Relaxed structures: AgInSe2

A uniaxial stress strained AgInSe2 along [1-100]. Positive strain is tensile. The atoms and the rest of the lattice relaxed, so that the only stress is the imposed one.

AgInSe2 (R-3m), relaxed in optB88-vdW (CP2K):
{"group": "R-3m", "cell": {"a": 4.032, "c": 19.954}, "sites": [["Ag", "3a", 0, 0, 0], ["In", "3b", 0, 0, 0.5], ["Se", "6c", 0, 0, 0.2487]]}

AgInSe2 (R-3m), +0.8% uniaxial strain along [1-100], relaxed in PBEsol (VASP):
{"group": "C2/m", "cell": {"a": 6.877, "b": 3.929, "c": 6.827, "beta": 109.55}, "sites": [["Ag", "2a", 0, 0, 0], ["In", "2d", 0, 0.5, 0.5], ["Se", "4i", 0.2494, 0.5, 0.249]]}

AgInSe2 (R-3m), +0.8% uniaxial strain along [1-100], relaxed in optB88-vdW (CP2K):
{"group": "C2/m", "cell": {"a": 7.04, "b": 4.024, "c": 7.028, "beta": 109.35}, "sites": [["Ag", "2a", 0, 0, 0], ["In", "2d", 0, 0.5, 0.5], ["Se", "4i", 0.2481, 0, 0.7462]]}

AgInSe2 (R-3m), +1.6% uniaxial strain along [1-100], relaxed in PBEsol (VASP):
{"group": "C2/m", "cell": {"a": 6.932, "b": 3.92, "c": 6.811, "beta": 109.69}, "sites": [["Ag", "2a", 0, 0, 0], ["In", "2d", 0, 0.5, 0.5], ["Se", "4i", 0.2493, 0.5, 0.2489]]}

AgInSe2 (R-3m), +1.6% uniaxial strain along [1-100], relaxed in optB88-vdW (CP2K):
{"group": "C2/m", "cell": {"a": 7.096, "b": 4.015, "c": 7.007, "beta": 109.34}, "sites": [["Ag", "2a", 0, 0, 0], ["In", "2d", 0, 0.5, 0.5], ["Se", "4i", 0.2463, 0, 0.7463]]}

AgInSe2 (R-3m), +2.4% uniaxial strain along [1-100], relaxed in PBEsol (VASP):
{"group": "C2/m", "cell": {"a": 6.987, "b": 3.911, "c": 6.797, "beta": 109.86}, "sites": [["Ag", "2a", 0, 0, 0], ["In", "2d", 0, 0.5, 0.5], ["Se", "4i", 0.2491, 0.5, 0.2487]]}

AgInSe2 (R-3m), +2.4% uniaxial strain along [1-100], relaxed in optB88-vdW (CP2K):
{"group": "C2/m", "cell": {"a": 7.153, "b": 4.0, "c": 6.97, "beta": 108.23}, "sites": [["Ag", "2a", 0, 0, 0], ["In", "2d", 0, 0.5, 0.5], ["Se", "4i", 0.2321, 0, 0.7454]]}

AgInSe2 (R-3m), +2.4% uniaxial strain along [1-100], other dimensions held, relaxed in PBEsol (VASP):
{"group": "C2/m", "cell": {"a": 6.987, "b": 3.939, "c": 6.861, "beta": 109.84}, "sites": [["Ag", "2a", 0, 0, 0], ["In", "2d", 0, 0.5, 0.5], ["Se", "4i", 0.2477, 0.5, 0.2496]]}

AgInSe2 (R-3m), +2.4% uniaxial strain along [1-100], other dimensions held, relaxed in optB88-vdW (CP2K):
{"group": "C2/m", "cell": {"a": 7.152, "b": 4.032, "c": 7.066, "beta": 109.72}, "sites": [["Ag", "2a", 0, 0, 0], ["In", "2d", 0, 0.5, 0.5], ["Se", "4i", 0.2489, 0, 0.7455]]}
